Crystal record: Y3Ag2Si4 (C2/m)

The starting structure is a calculated one from the Alexandria database (agm005598947).

How was it computed?
Our DFT code relaxed the cell in r2SCAN, with our DFT code's soft PAW datasets, plane waves to 500 eV, Gaussian smearing of 0.1 eV. A copy was also relaxed with PBEsol (our DFT code) and the machine-learned potential PET-OMat-S.

Computing times, on virtual CPUs of a shared AMD EPYC server
Method | k-points | One run
r2SCAN (our DFT code) | 8×8×4 | 64 s on 1 CPU
r2SCAN (VASP) | 8×8×4 | not given
PBEsol (our DFT code) | 8×8×4 | 43 s on 1 CPU
r2SCAN (our DFT code, second run) | 8×8×4 | 45 s on 1 CPU
HSE06 (our DFT code) | 8×8×4 | 48 s on 6 CPUs
HSE12s+SOC (our DFT code) | 8×8×4 | 3.8 min on 16 CPUs
PET-OMat-S | n/a | under 1 s on 1 CPU
One run is the wall time to compute the 9-atom cell from scratch, at fixed geometry with those k-points, plus any analysis of its bands, orbitals and charges, which differs between methods.

The density of states is a broadened average over interpolated bands, and can be 20% or more from the value at the Fermi level itself.

Where are the atoms?
The crystal is monoclinic, C2/m (No. 12), with a = 10.730 Å, b = 4.240 Å, c = 8.211 Å, β = 103.5°. Its sites are Si 4i (0.0580, 0, 0.395), 4i (0.7214, 0, 0.048); Y 2a (0, 0, 0), 4i (0.3387, 0, 0.326); Ag 4i (0.6162, 0, 0.282).

What does the calculation predict?
Formation energy (eV/atom): r2SCAN gives −0.664, PBEsol gives −0.688, PET-OMat-S gives −0.615
Volume per atom (Å³): r2SCAN gives 20.18, PBEsol gives 19.53, PET-OMat-S gives 20.23
Bulk modulus (GPa): PBEsol gives 98, PET-OMat-S gives 85
Density of states at E_F (states/eV per atom): r2SCAN gives 0.32, PBEsol gives 0.33
Shear modulus (GPa): PBEsol gives 59, PET-OMat-S gives 47
Debye temperature from elasticity (K): PBEsol gives 398, PET-OMat-S gives 358
Highest phonon at Γ (cm⁻¹): PBEsol gives 421, PET-OMat-S gives 409

It has no band gap in r2SCAN. It has none in HSE06 or HSE12s+SOC either.

What is known of its stability?
At 0 K, PBEsol finds no imaginary vibration at the zone centre.